Crystal record: Pb4Sn2Mg2Te7S (P1)

This crystal was derived from Pb2SnZnTe4 (C2/m; itself made from PbSnTe2 by substitution) by replacing Zn by Mg, then replacing 12.5% of the Te by S in an ordered pattern.

Method
The geometry is from HSE06 (VASP, 450 eV cutoff). Values from r2SCAN (VASP) follow a separate relaxation.

Computing times, on virtual CPUs of a shared AMD EPYC server
Method | k-points | One run
HSE06 (VASP) | 2×2×2 | 7.9 min on 16 CPUs
r2SCAN (VASP) | 4×4×4 | 5.3 min on 16 CPUs
One run is the wall time to compute the 16-atom cell from scratch, at fixed geometry with those k-points, plus any analysis of its bands, orbitals and charges, which differs between methods. Semilocal runs correct the energies, forces and stresses of HSE06 (VASP) for a coarse k-mesh, and a single run's time leaves them out.

Spin-orbit coupling is left out of the properties listed below, though the crystal holds Pb and Te. The formation energy's elemental references include the S8 molecule. The HSE06 k-mesh is coarse, which can put its gap about 0.1 eV off.

Structure
The crystal is triclinic (P1). Its primitive cell in extended XYZ format, in Å:
16
Lattice="-7.4118 2.2235 0.0609 1.4079 4.4466 -7.6133 1.4115 -4.4355 -7.6061" pbc="T T T"
Mg -5.776 0.342 -7.695
Mg -5.736 4.107 -7.665
Sn 2.093 0.043 -11.449
Sn -6.696 2.194 -3.746
S -4.207 2.221 -8.317
Te -4.24 -2.199 -8.368
Te -0.45 -0.003 -6.692
Te 0.916 0.01 -14.221
Te -4.825 0.014 -4.778
Te -4.802 4.439 -4.837
Te 0.138 2.225 -10.24
Te 0.056 -2.199 -10.263
Pb -3.388 0.048 -1.874
Pb -1.997 -0.022 -9.474
Pb -1.141 2.168 -13.313
Pb -2.685 2.277 -5.881

Properties
Band gap (eV): HSE06 gives 0.94, r2SCAN gives 0.81
Formation energy (eV/atom): HSE06 gives −0.543, r2SCAN gives −0.575
Volume per atom (Å³): HSE06 gives 31.26, r2SCAN gives 31.54

In HSE06 the gap is indirect. PBEsol in the program VASP disagrees on the band gap, giving 0.43 eV.

Stability
At 0 K, the machine-learned potential PET-OMAD-S finds no imaginary vibration at the zone centre. Its HSE06 energy of mixing from Pb2SnMgTe4 and Pb2SnMgS4 in the C2/m structure is +10 meV/atom.